Ge4S7Se (R3m)

Ge4S7Se was built from Sn4S7Se (R3m; itself made from SnS2 by substitution) by replacing Sn by Ge.

Method
We optimised the atoms and lattice with plane-wave PBE in GPAW, keeping the symmetry. For comparison we relaxed it with the machine-learned potential MACE-MPA-0.

Computing times, on virtual CPUs of a shared server
Method | k-points | One run
PBE (GPAW) | 4×4×4 | 3 min on 2 CPUs
MACE-MPA-0 | n/a | under 1 s on 1 CPU
One run is the wall time to compute the 12-atom cell from scratch, at fixed geometry with those k-points, plus any analysis of its bands, orbitals and charges, which differs between methods.

The formation energy's elemental references include the S8 molecule.

Structure
data_Ge4S7Se
_symmetry_space_group_name_H-M 'R3m'
_symmetry_Int_Tables_number 160
_cell_length_a 7.075
_cell_length_b 7.075
_cell_length_c 17.106
_cell_angle_alpha 90
_cell_angle_beta 90
_cell_angle_gamma 120
loop_
_atom_site_label
_atom_site_fract_x
_atom_site_fract_y
_atom_site_fract_z
S1 0.0125 0.5063 0.1275
S2 0 0 0.6224
S3 0.3201 0.16 0.2909
Se1 0 0 0.1204
Ge1 0.1681 0.3361 0.2088
Ge2 0 0 0.3756

Properties
Property | PBE | MACE-MPA-0
Band gap (eV) | 0.12 | n/a
Formation energy (eV/atom) | −0.179 | −0.177
Volume per atom (Å³) | 20.60 | 20.29
Bulk modulus (GPa) | n/a | 60

Stability
At 0 K, MACE-MPA-0 finds no imaginary vibration at the zone centre.